Relaxed structures: ScN

A uniaxial stress strained ScN along [110]. Positive strain is tensile. The atoms and the rest of the lattice relaxed, so that the only stress is the imposed one.

ScN (Fm-3m), +1.2% uniaxial strain along [110], relaxed in PBEsol (Quantum ESPRESSO):
{"group": "Immm", "cell": {"a": 3.151, "b": 3.195, "c": 4.454}, "sites": [["N", "2c", 0, 0, 0.5], ["Sc", "2a", 0, 0, 0]]}
